Relaxed structures: RbK2OsO4

Films of RbK2OsO4 with (100) faces were cut to different thicknesses. Each has the bulk's composition, and bare surfaces. The in-plane lattice was held at the bulk's, and all atoms relaxed.

RbK2OsO4 (I-4m2), spin-polarized, relaxed in PBEsol:
{"group": "I-4m2", "cell": {"a": 6.334, "c": 7.282}, "sites": [["K", "2b", 0, 0, 0.5], ["K", "2d", 0, 0.5, 0.75], ["O", "8h", 0.2049, 0.2951, 0.25], ["Os", "2c", 0, 0.5, 0.25], ["Rb", "2a", 0, 0, 0]]}

RbK2OsO4 (I-4m2), spin-polarized, relaxed in r2SCAN+rVV10:
{"group": "I-4m2", "cell": {"a": 6.336, "c": 7.17}, "sites": [["K", "2b", 0, 0, 0.5], ["K", "2d", 0, 0.5, 0.75], ["O", "8h", 0.2047, 0.2953, 0.25], ["Os", "2c", 0, 0.5, 0.25], ["Rb", "2a", 0, 0, 0]]}

The (100) surface of RbK2OsO4 (I-4m2), 6.3 Å film, spin-polarized, relaxed in r2SCAN:
16
Lattice="6.3646 0 0 0 7.3053 0 0 0 18.7625" pbc="T T F"
O 1.336 1.533 6.925
O 5.029 1.533 6.925
K 0 5.816 7.526
Rb 3.182 3.502 7.711
Os 0 1.757 8.093
K 3.182 0.302 8.235
O 1.879 5.563 9.311
O 4.486 5.563 9.311
O 1.303 1.91 9.452
O 5.061 1.91 9.452
K 0 3.954 10.527
Os 3.182 5.41 10.669
Rb 0 7.155 11.052
K 3.182 2.163 11.237
O 1.847 5.185 11.838
O 4.518 5.185 11.838

The (100) surface of RbK2OsO4 (I-4m2), 6.3 Å film, spin-polarized, relaxed in PBEsol:
16
Lattice="6.334 0 0 0 7.2823 0 0 0 18.7625" pbc="T T F"
O 1.341 1.559 6.929
O 4.993 1.559 6.929
K 0 5.773 7.55
Rb 3.167 3.484 7.748
Os 0 1.753 8.097
K 3.167 0.291 8.228
O 1.867 5.534 9.301
O 4.467 5.534 9.301
O 1.3 1.893 9.461
O 5.034 1.893 9.461
K 0 3.933 10.535
Os 3.167 5.394 10.665
Rb 0 7.126 11.014
K 3.167 2.131 11.212
O 1.826 5.201 11.833
O 4.508 5.201 11.833

The (100) surface of RbK2OsO4 (I-4m2), 6.3 Å film, spin-polarized, relaxed in r2SCAN+rVV10:
16
Lattice="6.3363 0 0 0 7.1699 0 0 0 18.7625" pbc="T T F"
O 1.336 1.521 6.893
O 5.001 1.521 6.893
K 0 5.644 7.547
Rb 3.168 3.462 7.725
Os 0 1.736 8.06
K 3.168 0.282 8.203
O 1.865 5.464 9.342
O 4.471 5.464 9.342
O 1.303 1.879 9.42
O 5.033 1.879 9.42
K 0 3.867 10.559
Os 3.168 5.321 10.702
Rb 0 7.047 11.038
K 3.168 2.059 11.216
O 1.833 5.106 11.87
O 4.504 5.106 11.87

The (100) surface of RbK2OsO4 (I-4m2), 9.5 Å film, spin-polarized, relaxed in r2SCAN:
24
Lattice="6.3646 0 0 0 7.3053 0 0 0 21.9296" pbc="T T F"
O 1.354 1.403 6.698
O 5.011 1.403 6.698
Rb 3.182 3.478 7.638
Os 0 1.738 7.813
K 0 5.523 7.887
K 3.182 0.228 8.169
O 1.286 2.052 9.141
O 5.078 2.052 9.141
O 1.897 5.533 9.632
O 4.468 5.533 9.632
Rb 0 0.125 10.965
K 3.182 2.148 10.965
K 0 3.699 10.965
Os 3.182 5.539 10.965
O 1.897 5.533 12.298
O 4.468 5.533 12.298
O 1.286 2.052 12.788
O 5.078 2.052 12.788
K 3.182 0.228 13.761
K 0 5.523 14.042
Os 0 1.738 14.117
Rb 3.182 3.478 14.292
O 1.354 1.403 15.231
O 5.011 1.403 15.231

The (100) surface of RbK2OsO4 (I-4m2), 9.5 Å film, spin-polarized, relaxed in PBEsol:
24
Lattice="6.334 0 0 0 7.2823 0 0 0 21.9296" pbc="T T F"
O 1.35 1.424 6.704
O 4.984 1.424 6.704
Rb 3.167 3.468 7.696
Os 0 1.737 7.828
K 0 5.49 7.92
K 3.167 0.212 8.183
O 1.279 2.04 9.157
O 5.055 2.04 9.157
O 1.868 5.511 9.635
O 4.466 5.511 9.635
Rb 0 0.101 10.965
K 3.167 2.141 10.965
K 0 3.701 10.965
Os 3.167 5.522 10.965
O 1.868 5.511 12.295
O 4.466 5.511 12.295
O 1.279 2.04 12.773
O 5.055 2.04 12.773
K 3.167 0.212 13.747
K 0 5.49 14.009
Os 0 1.737 14.102
Rb 3.167 3.468 14.233
O 1.35 1.424 15.225
O 4.984 1.424 15.225

The (100) surface of RbK2OsO4 (I-4m2), 9.5 Å film, spin-polarized, relaxed in r2SCAN+rVV10:
24
Lattice="6.3363 0 0 0 7.1699 0 0 0 21.9296" pbc="T T F"
O 1.352 1.38 6.702
O 4.985 1.38 6.702
Rb 3.168 3.453 7.669
Os 0 1.71 7.818
K 0 5.403 7.879
K 3.168 0.218 8.174
O 1.284 2.017 9.147
O 5.053 2.017 9.147
O 1.882 5.423 9.632
O 4.454 5.423 9.632
Rb 0 0.114 10.965
K 3.168 2.072 10.965
K 0 3.647 10.965
Os 3.168 5.431 10.965
O 1.882 5.423 12.297
O 4.454 5.423 12.297
O 1.284 2.017 12.782
O 5.053 2.017 12.782
K 3.168 0.218 13.756
Os 0 1.71 14.111
K 0 5.403 14.051
Rb 3.168 3.453 14.261
O 1.352 1.38 15.227
O 4.985 1.38 15.227

The (100) surface of RbK2OsO4 (I-4m2), 12.7 Å film, spin-polarized, relaxed in r2SCAN:
32
Lattice="6.3646 0 0 0 7.3053 0 0 0 25.0966" pbc="T T F"
O 1.35 1.501 6.762
O 5.014 1.501 6.762
Rb 3.182 3.483 7.721
K 0 5.622 7.724
Os 0 1.762 7.904
K 3.182 0.251 8.135
O 1.294 1.978 9.253
O 5.07 1.978 9.253
O 1.876 5.528 9.494
O 4.489 5.528 9.494
Os 3.182 5.477 10.807
K 0 3.702 10.887
Rb 0 0.07 10.997
K 3.182 1.929 11.108
O 1.859 5.414 12.064
O 4.506 5.414 12.064
O 1.324 1.761 13.033
O 5.041 1.761 13.033
K 0 5.582 13.988
Rb 3.182 3.723 14.1
K 3.182 0.049 14.209
Os 0 1.824 14.289
O 1.307 1.875 15.603
O 5.058 1.875 15.603
O 1.888 5.63 15.844
O 4.477 5.63 15.844
K 0 3.903 16.962
Os 3.182 5.415 17.193
K 3.182 1.97 17.373
Rb 0 7.135 17.376
O 1.832 5.154 18.334
O 4.532 5.154 18.334

The (100) surface of RbK2OsO4 (I-4m2), 12.7 Å film, spin-polarized, relaxed in PBEsol:
32
Lattice="6.334 0 0 0 7.2823 0 0 0 25.0966" pbc="T T F"
O 1.342 1.539 6.769
O 4.992 1.539 6.769
Rb 3.167 3.478 7.792
K 0 5.59 7.766
Os 0 1.764 7.925
K 3.167 0.244 8.137
O 1.285 1.956 9.269
O 5.049 1.956 9.269
O 1.869 5.512 9.468
O 4.465 5.512 9.468
Os 3.167 5.458 10.802
K 0 3.689 10.917
Rb 0 0.053 11.017
K 3.167 1.908 11.131
O 1.85 5.389 12.073
O 4.484 5.389 12.073
O 1.317 1.748 13.023
O 5.017 1.748 13.023
K 0 5.55 13.966
Rb 3.167 3.695 14.08
K 3.167 0.048 14.18
Os 0 1.817 14.295
O 1.298 1.871 15.628
O 5.036 1.871 15.628
O 1.882 5.597 15.827
O 4.452 5.597 15.827
K 0 3.885 16.96
Os 3.167 5.405 17.171
K 3.167 1.949 17.331
Rb 0 7.119 17.304
O 1.825 5.18 18.327
O 4.509 5.18 18.327

The (100) surface of RbK2OsO4 (I-4m2), 12.7 Å film, spin-polarized, relaxed in r2SCAN+rVV10:
32
Lattice="6.3363 0 0 0 7.1699 0 0 0 25.0966" pbc="T T F"
O 1.349 1.467 6.767
O 4.987 1.467 6.767
Rb 3.168 3.444 7.732
K 0 5.477 7.746
Os 0 1.733 7.907
K 3.168 0.235 8.153
O 1.293 1.953 9.253
O 5.044 1.953 9.253
O 1.86 5.417 9.525
O 4.476 5.417 9.525
Os 3.168 5.381 10.836
K 0 3.623 10.931
Rb 0 0.067 10.997
K 3.168 1.892 11.101
O 1.848 5.332 12.097
O 4.488 5.332 12.097
O 1.32 1.747 13
O 5.016 1.747 13
K 0 5.476 13.995
Rb 3.168 3.652 14.1
K 3.168 0.038 14.165
Os 0 1.796 14.26
O 1.308 1.832 15.571
O 5.028 1.832 15.571
O 1.875 5.538 15.843
O 4.461 5.538 15.843
K 0 3.82 16.944
Os 3.168 5.317 17.189
K 3.168 1.892 17.35
Rb 0 7.029 17.364
O 1.819 5.052 18.33
O 4.517 5.052 18.33

The (100) surface of RbK2OsO4 (I-4m2), 15.8 Å film, spin-polarized, relaxed in r2SCAN:
40
Lattice="6.3646 0 0 0 7.3053 0 0 0 28.2636" pbc="T T F"
O 1.353 1.469 6.714
O 5.012 1.469 6.714
Rb 3.182 3.474 7.691
Os 0 1.744 7.848
K 0 5.561 7.788
K 3.182 0.232 8.111
O 1.29 1.988 9.192
O 5.074 1.988 9.192
O 1.907 5.51 9.534
O 4.458 5.51 9.534
K 0 3.665 10.93
Os 3.182 5.497 10.875
Rb 0 0.045 10.975
K 3.182 1.962 11.02
O 1.896 5.478 12.183
O 4.468 5.478 12.183
O 1.318 1.838 12.857
O 5.047 1.838 12.857
K 3.182 0.035 14.132
Os 0 1.837 14.132
Rb 3.182 3.701 14.132
K 0 5.474 14.132
O 1.318 1.838 15.406
O 5.047 1.838 15.406
O 1.896 5.478 16.08
O 4.468 5.478 16.08
K 3.182 1.962 17.244
Rb 0 0.045 17.289
K 0 3.665 17.334
Os 3.182 5.497 17.389
O 1.907 5.51 18.73
O 4.458 5.51 18.73
O 1.29 1.988 19.071
O 5.074 1.988 19.071
K 3.182 0.232 20.153
Os 0 1.744 20.415
K 0 5.561 20.476
Rb 3.182 3.474 20.573
O 1.353 1.469 21.55
O 5.012 1.469 21.55

The (100) surface of RbK2OsO4 (I-4m2), 15.8 Å film, spin-polarized, relaxed in PBEsol:
40
Lattice="6.334 0 0 0 7.2823 0 0 0 28.2636" pbc="T T F"
O 1.345 1.496 6.734
O 4.989 1.496 6.734
Rb 3.167 3.47 7.776
K 0 5.521 7.843
Os 0 1.744 7.88
K 3.167 0.219 8.135
O 1.28 1.972 9.219
O 5.054 1.972 9.219
O 1.884 5.49 9.538
O 4.45 5.49 9.538
Os 3.167 5.478 10.884
Rb 0 0.027 11.001
K 3.167 1.949 11.049
K 0 3.664 10.966
O 1.87 5.455 12.186
O 4.464 5.455 12.186
O 1.311 1.833 12.851
O 5.023 1.833 12.851
K 3.167 0.03 14.132
Os 0 1.833 14.132
Rb 3.167 3.703 14.132
K 0 5.458 14.132
O 1.311 1.833 15.413
O 5.023 1.833 15.413
O 1.87 5.455 16.078
O 4.464 5.455 16.078
K 3.167 1.949 17.214
Rb 0 0.027 17.262
K 0 3.664 17.297
Os 3.167 5.478 17.379
O 1.884 5.49 18.726
O 4.45 5.49 18.726
O 1.28 1.972 19.044
O 5.054 1.972 19.044
K 3.167 0.219 20.128
Os 0 1.744 20.383
K 0 5.521 20.421
Rb 3.167 3.47 20.487
O 1.345 1.496 21.53
O 4.989 1.496 21.53

The (100) surface of RbK2OsO4 (I-4m2), 15.8 Å film, spin-polarized, relaxed in r2SCAN+rVV10:
40
Lattice="6.3363 0 0 0 7.1699 0 0 0 28.2636" pbc="T T F"
O 1.35 1.437 6.73
O 4.986 1.437 6.73
Rb 3.168 3.436 7.71
K 0 5.429 7.803
Os 0 1.715 7.865
K 3.168 0.218 8.134
O 1.288 1.96 9.207
O 5.048 1.96 9.207
O 1.892 5.401 9.556
O 4.444 5.401 9.556
Os 3.168 5.396 10.896
Rb 0 0.043 10.985
K 3.168 1.912 11.03
K 0 3.605 10.959
O 1.883 5.384 12.204
O 4.453 5.384 12.204
O 1.317 1.805 12.857
O 5.019 1.805 12.857
K 3.168 0.028 14.132
Os 0 1.804 14.132
Rb 3.168 3.631 14.132
K 0 5.381 14.132
O 1.317 1.805 15.407
O 5.019 1.805 15.407
O 1.883 5.384 16.06
O 4.453 5.384 16.06
K 3.168 1.912 17.234
Rb 0 0.043 17.279
K 0 3.605 17.304
Os 3.168 5.396 17.367
O 1.892 5.401 18.708
O 4.444 5.401 18.708
O 1.288 1.96 19.057
O 5.048 1.96 19.057
K 3.168 0.218 20.13
Os 0 1.715 20.398
K 0 5.429 20.461
Rb 3.168 3.436 20.553
O 1.35 1.437 21.534
O 4.986 1.437 21.534
